Computed properties of TaVC2 (R3m)

TaVC2 was modelled from TaSiC2 (R3m; itself made from SiC by substitution) by replacing Si by V.

Method
PBEsol: plane-wave DFT, gave the structure
PET-OMat-S: machine-learned potential, relaxed for itself

Computing times, on virtual CPUs of a shared Intel Xeon (Granite Rapids) server
Method | k-points | One run
PBEsol | 14×14×14 | 75 s on 1 CPU
r2SCAN | 14×14×14 | 2.4 min on 1 CPU
PET-OMat-S | n/a | under 1 s on 1 CPU
One run is the wall time to compute the 4-atom cell from scratch, at fixed geometry with those k-points, plus any analysis of its bands, orbitals and charges, which differs between methods.

The formation energy's elemental references include diamond-cubic C. The plasma energy is the unscreened one, from the bands' slopes on the Fermi surface, which was sampled on a fine grid of its own, and not on the k-mesh. It is not the plasmon's energy, which is shifted by transitions between bands. Among metals that have been measured, Drude fits to optical data mostly come within 10% of such values for simple and noble metals. They are up to about 40% lower for transition metals and their compounds, and lower still for strongly correlated ones. The mean over directions is a root mean square. Spin-orbit coupling can matter with Ta: in tests on metals with 5d elements, it lowered the plasma energy by 5% typically and 17% at most. The resistivity is only the part that phonons cause in a perfect, ordered crystal, by the Boltzmann equation with harmonic phonons and no thermal expansion. In tests, half of 39 compounds measured 1.2 to 2 times PBEsol's, in part from their defects. A third measured more, carbides often several times as much, and a few somewhat less. Spin-orbit coupling is left out, and can matter with Ta: in tests with Ta, W, Re, Ir and Pt, leaving it out put the resistivity 4 to 36% low. The mean over directions is the inverse of the mean conductivity, and is near a polycrystal's value.

Structure
data_TaVC2
_symmetry_space_group_name_H-M 'R3m'
_symmetry_Int_Tables_number 160
_cell_length_a 3.278
_cell_length_b 3.278
_cell_length_c 15.992
_cell_angle_alpha 90
_cell_angle_beta 90
_cell_angle_gamma 120
loop_
_atom_site_label
_atom_site_fract_x
_atom_site_fract_y
_atom_site_fract_z
C1 0 0 0.9923
C2 0 0 0.5071
V1 0 0 0.6282
Ta1 0 0 0.1224

Properties
Formation energy (eV/atom): PBEsol gives 0.047, PET-OMat-S gives 0.021
Volume per atom (Å³): PBEsol gives 12.40, PET-OMat-S gives 12.85
Resistivity from phonons at 300 K (mean over directions), in μΩ cm: PBEsol gives 31.2
Drude plasma energy (mean over directions), in eV: PBEsol gives 4.22

It has no band gap in PBEsol, and the states at the Fermi level are mainly V d and Ta d. r2SCAN in a DFT program disagrees on the formation energy, giving −0.131 eV/atom.

Stability
At 0 K, PBEsol finds no imaginary vibration in a supercell of 108 atoms. In PBEsol it is unstable against its elements.